Computed properties of Al2NiAg3 (C2/m)

This crystal was modelled from Pt2NiCu3 (C2/m; itself made from PtCu by substitution) by replacing Cu by Ag, then replacing Pt by Al.

How was it computed?
We optimised the atoms and lattice with plane-wave r2SCAN in our DFT code, keeping the symmetry. For comparison we relaxed it with the hybrid HSE06 (our DFT code) and PBEsol (our DFT code).

Computing times, on virtual CPUs of a shared AMD EPYC server
Method | k-points | One run
r2SCAN (our DFT code) | 14×14×5 | 2.1 min on 1 CPU
r2SCAN (VASP) | 14×14×5 | not given
PBEsol (our DFT code) | 14×14×5 | 86 s on 1 CPU
r2SCAN+rVV10 (our DFT code) | 14×14×5 | 78 s on 1 CPU
HSE06 (our DFT code) | 11×11×4 | 67 s on 6 CPUs
One run is the wall time to compute the 6-atom cell from scratch, at fixed geometry with those k-points, plus any analysis of its bands, orbitals and charges, which differs between methods.

The cell's proportions changed by 24% as it relaxed. A machine-learned potential finds that this structure, once disturbed, distorts and gains at least 25 meV per atom. The properties listed below are for a state with no moment on Ni. HSE06 tends to make a metal's bands too wide and its moments too large, so a GGA is often nearer to measurement. The density of states is a broadened average over interpolated bands, and can be 20% or more from the value at the Fermi level itself.

Where are the atoms?
The crystal is monoclinic (C2/m). Its primitive cell in JSON:
{"lattice_angstrom": [[4.7665, -1.4987, 0.3614], [4.7665, 1.4987, 0.3614], [-2.8036, 0.0, 6.2753]], "species": ["Ni", "Ag", "Ag", "Ag", "Al", "Al"], "fractional": [[0.5, 0.5, 0.5], [0.8316, 0.8316, 0.6666], [0.5, 0.5, 0.0], [0.1684, 0.1684, 0.3334], [0.1444, 0.1444, 0.7891], [0.8556, 0.8556, 0.2109]]}

What does the calculation predict?
Property | Method and value
Formation energy (eV/atom) | r2SCAN gives −0.044, HSE06 gives −0.086, PBEsol gives −0.105
Volume per atom (Å³) | r2SCAN gives 15.45, HSE06 gives 15.71, PBEsol gives 15.20
Density of states at E_F (states/eV per atom) | r2SCAN gives 0.33, HSE06 gives 0.25, PBEsol gives 0.33

It has no band gap in r2SCAN. It has none in HSE06 either. The machine-learned potential MACE-MPA-0 has no result, as it relaxes the crystal to another structure. The force field EAM has no result, as it relaxes the crystal to another structure.